Relaxed structures: Ta2Si

The amount of Sn in Ta2Si was varied, by putting it in place of one Si atom in cells of 24 and 12 atoms. In each cell the atoms and the lattice relaxed.

Sn substituting for Si in Ta2Si (I4/mcm), 12.5% Sn, relaxed in r2SCAN:
{"group": "I422", "cell": {"a": 8.785, "c": 10.218}, "sites": [["Si", "2a", 0, 0, 0], ["Si", "4c", 0, 0.5, 0], ["Si", "4d", 0, 0.5, 0.25], ["Si", "4e", 0, 0, 0.2428], ["Sn", "2b", 0, 0, 0.5], ["Ta", "16k", 0.0864, 0.2523, 0.1243], ["Ta", "16k", 0.0893, 0.2584, 0.6304]]}

Sn substituting for Si in Ta2Si (I4/mcm), 12.5% Sn, relaxed in PBEsol:
{"group": "I422", "cell": {"a": 8.738, "c": 10.199}, "sites": [["Si", "2a", 0, 0, 0], ["Si", "4c", 0, 0.5, 0], ["Si", "4d", 0, 0.5, 0.25], ["Si", "4e", 0, 0, 0.2431], ["Sn", "2b", 0, 0, 0.5], ["Ta", "16k", 0.0869, 0.2522, 0.1243], ["Ta", "16k", 0.0899, 0.2583, 0.6304]]}

Sn substituting for Si in Ta2Si (I4/mcm), 12.5% Sn, relaxed in r2SCAN+SOC:
{"group": "I422", "cell": {"a": 8.781, "c": 10.22}, "sites": [["Si", "2a", 0, 0, 0], ["Si", "4c", 0, 0.5, 0], ["Si", "4d", 0, 0.5, 0.25], ["Si", "4e", 0, 0, 0.2429], ["Sn", "2b", 0, 0, 0.5], ["Ta", "16k", 0.0866, 0.2525, 0.1243], ["Ta", "16k", 0.0894, 0.2585, 0.6302]]}

Sn substituting for Si in Ta2Si (I4/mcm), 25% Sn, relaxed in r2SCAN:
{"group": "P422", "cell": {"a": 6.242, "c": 5.19}, "sites": [["Si", "1a", 0, 0, 0], ["Si", "1c", 0.5, 0.5, 0], ["Si", "1d", 0.5, 0.5, 0.5], ["Sn", "1b", 0, 0, 0.5], ["Ta", "8p", 0.1715, 0.3502, 0.2413]]}

Sn substituting for Si in Ta2Si (I4/mcm), 25% Sn, relaxed in PBEsol:
{"group": "P422", "cell": {"a": 6.209, "c": 5.177}, "sites": [["Si", "1a", 0, 0, 0], ["Si", "1c", 0.5, 0.5, 0], ["Si", "1d", 0.5, 0.5, 0.5], ["Sn", "1b", 0, 0, 0.5], ["Ta", "8p", 0.1707, 0.3504, 0.2412]]}

Sn substituting for Si in Ta2Si (I4/mcm), 25% Sn, relaxed in r2SCAN+SOC:
{"group": "P422", "cell": {"a": 6.245, "c": 5.183}, "sites": [["Si", "1a", 0, 0, 0], ["Si", "1c", 0.5, 0.5, 0], ["Si", "1d", 0.5, 0.5, 0.5], ["Sn", "1b", 0, 0, 0.5], ["Ta", "8p", 0.1714, 0.3503, 0.2415]]}
